CsFeAs3O9 (P-6c2)

The starting structure is that of KZnP3O9 (P-6c2), with Zn replaced by Fe, K replaced by Cs, and P replaced by As.

Method
VASP relaxed the atoms and the lattice in PBE+U, with PBE PAW potentials (O, Fe_pv, As, Cs_sv), a 520 eV cutoff, Gaussian smearing of 0.05 eV, U = 5.3 eV on Fe d and 4×4×2 k-points along the computed cell's own vectors. r2SCAN was run once at that geometry, with no U, from the same starting spins. The spins are collinear and spin–orbit coupling is left out, so no moment has an orbital part. An atom's moment is the part within a sphere round it, so the atoms' moments needn't add up to the cell's. In a test, such moments on V to Ni lay typically 0.2 to 0.4 μB from measured ordered moments. In a test, a search of spin orders like the one below ended with antiparallel spins for three in four known antiferromagnets, and with parallel ones for seven in eight ferromagnets.

Computing times, on virtual CPUs of a shared server
Method | k-points | Work | Runs | Total CPU time
PBE+U (VASP) | 4×4×2 | 1 cell of 28 atoms, relaxed | 6 | 9.1 h
r2SCAN (VASP) | 4×4×2 | 1 cell of 28 atoms, fixed geometry | 1 | 47 min
A total includes any relaxation, mostly from another method's geometry, and further runs for band edges, spin states, other properties or references, whose cells and meshes can differ.

In a metal, r2SCAN tends to overstate moments. The PBE+U formation energy is against the pure elements, each relaxed by the same method but with no U on Fe. It includes the fitted corrections of Wang et al. (2021) that the Materials Project uses: −0.687 eV for each O and −2.256 eV for each Fe. In a test on known compounds, such values lay typically 0.05 eV per atom from measured enthalpies, and over 0.18 in one case of ten. It doesn't show whether the crystal is stable against other compounds.

Results
Property | Method and value
Net spin moment of the 28-atom cell | PBE+U gives 8.43 μB, r2SCAN gives 8.07 μB
Formation energy | PBE+U gives −1.705 eV/atom
Volume | PBE+U gives 17.13 Å³ per atom

In PBE+U the state given has parallel spins, and no gap or one of under 0.1 eV. Its spins started with sizes of 5 μB on Fe. The crystal was first relaxed from a start with parallel spins, and one other pattern of signs was then tried at that geometry. The first state is the one given. The other had antiparallel spins that cancel, and lay 91 meV per atom of Fe above it. An order that wasn't tried may lie lower. The relaxation kept the symmetry of the atoms and their starting spins. Any distortions of under 0.02 Å were then averaged out.

Structure
The crystal is hexagonal (P-6c2). Its 28-atom cell in extended XYZ format, in Å:
28
Lattice="7.297 0 0 -3.6485 6.3194 0 0 0 10.4041" pbc="T T T"
O 4.533 3.55 1.159
O 1.956 2.151 1.159
O 4.533 3.55 4.043
O 5.341 2.151 6.361
O 4.456 0.619 1.159
O 1.956 2.151 4.043
O 2.841 0.619 6.361
O 5.341 2.151 9.245
O 4.456 0.619 4.043
O 2.841 0.619 9.245
O 2.764 3.55 6.361
O 2.764 3.55 9.245
O -0.406 2.588 2.601
O 1.611 4.674 2.601
O -1.611 4.674 7.803
O -1.205 5.377 2.601
O 1.205 5.377 7.803
O 0.406 2.588 7.803
Fe 3.649 2.106 0
Fe 3.649 2.106 5.202
As 1.401 2.867 2.601
As 0.465 6.1 2.601
As -0.465 6.1 7.803
As -1.867 3.672 2.601
As 1.867 3.672 7.803
As -1.401 2.867 7.803
Cs 0 0 0
Cs 0 0 5.202

Spin moments in μB, in the same order of atoms:
PBE+U: 0.02 0.02 0.02 0.02 0.02 0.02 0.02 0.02 0.02 0.02 0.02 0.02 −0.02 −0.02 −0.02 −0.02 −0.02 −0.02 4.20 4.20 −0.03 −0.03 −0.03 −0.03 −0.03 −0.03 0.00 0.00
r2SCAN: 0.02 0.02 0.02 0.02 0.02 0.02 0.02 0.02 0.02 0.02 0.02 0.02 −0.01 −0.01 −0.01 −0.01 −0.01 −0.01 3.94 3.94 −0.02 −0.02 −0.02 −0.02 −0.02 −0.02 0.00 0.00